Li2Ni3Ga (R-3m)

The starting structure is that of Mg2Ni3Si (R-3m), with Mg replaced by Li and Si replaced by Ga.

PBEsol: plane-wave DFT (VASP), gave the structure
PET-OMat-S: machine-learned potential, relaxed for itself

Computing times, on virtual CPUs of a shared server
Method | k-points | One run
PBEsol (VASP) | 9×9×9 | 83 s on 1 CPU
PET-OMat-S | n/a | under 1 s on 1 CPU
One run is the wall time to compute the 6-atom cell from scratch, at fixed geometry with those k-points, plus any analysis of its bands, orbitals and charges, which differs between methods.

The density of states is a broadened average over interpolated bands, and can be 20% or more from the value at the Fermi level itself. The properties listed below are for a state with no moment on Ni. The k-mesh alone can make changes of about 3% in the density of states, so its trend here is hardly resolved.

The crystal is trigonal (R-3m). Its primitive cell in fractional coordinates:
a, b, c = 4.754, 4.754, 4.754 Å; α, β, γ = 59.92°, 59.92°, 59.92°
Li 0.1194 0.1194 0.1194
Li 0.8806 0.8806 0.8806
Ni 0.5 0.5 0
Ni 0.5 0 0.5
Ni 0 0.5 0.5
Ga 0.5 0.5 0.5

Property | PBEsol | PET-OMat-S
Formation energy (eV/atom) | −0.197 | −0.209
Volume per atom (Å³) | 12.64 | 13.09
Bulk modulus (GPa) | 107 | 96
Density of states at E_F (states/eV per atom) | 0.60 | n/a
Shear modulus (GPa) | 54 | 48
Debye temperature from elasticity (K) | 440 | 417
Highest phonon at Γ (cm⁻¹) | 367 | 357

It has no band gap in PBEsol, and the states at the Fermi level are mainly Ni d.

At 0 K, PBEsol finds no imaginary vibration at the zone centre.